Relaxed structures: Co2NiAg

Films of Co2NiAg with (110) faces were cut to different thicknesses. Each has the bulk's composition, and bare surfaces. The in-plane lattice was held at the bulk's, and all atoms relaxed.

Co2NiAg (P4mm), spin-polarized, relaxed in PBEsol (VASP):
{"group": "P4mm", "cell": {"a": 2.594, "c": 7.114}, "sites": [["Ag", "1b", 0.5, 0.5, 0.751], ["Co", "1a", 0, 0, 0.4673], ["Co", "1b", 0.5, 0.5, 0.2532], ["Ni", "1a", 0, 0, 0.0285]]}

The (110) surface of Co2NiAg (P4mm), 3.7 Å film, spin-polarized, relaxed in PBEsol (VASP):
8
Lattice="7.1146 0 0 0 3.6686 0 0 0 14.8346" pbc="T T F"
Ag 1.728 0 6.343
Co 5.392 0 6.641
Ni 6.97 1.834 6.57
Co 3.696 1.834 6.716
Co 3.696 0 8.119
Co 5.392 1.834 8.194
Ni 6.97 0 8.264
Ag 1.728 1.834 8.491

The (110) surface of Co2NiAg (P4mm), 5.5 Å film, spin-polarized, relaxed in PBEsol (VASP):
12
Lattice="7.1146 0 0 0 3.6686 0 0 0 16.6691" pbc="T T F"
Ag 1.768 0 6.287
Co 3.846 1.834 6.588
Ni 6.879 1.834 6.589
Co 5.293 0 6.7
Co 3.69 0 8.335
Ni 6.999 0 8.335
Ag 1.772 1.834 8.335
Co 5.325 1.834 8.335
Co 5.293 0 9.97
Co 3.846 1.834 10.081
Ni 6.879 1.834 10.08
Ag 1.768 0 10.383

The (110) surface of Co2NiAg (P4mm), 7.3 Å film, spin-polarized, relaxed in PBEsol (VASP):
16
Lattice="7.1146 0 0 0 3.6686 0 0 0 18.5037" pbc="T T F"
Ag 1.767 0 6.223
Co 3.885 1.834 6.637
Ni 6.828 1.834 6.611
Co 5.313 0 6.76
Ag 1.766 1.834 8.228
Co 3.682 0 8.339
Ni 7.009 0 8.336
Co 5.324 1.834 8.437
Co 5.324 0 10.067
Co 3.682 1.834 10.165
Ni 7.009 1.834 10.168
Ag 1.766 0 10.276
Co 5.313 1.834 11.743
Co 3.885 0 11.867
Ni 6.828 0 11.893
Ag 1.767 1.834 12.281
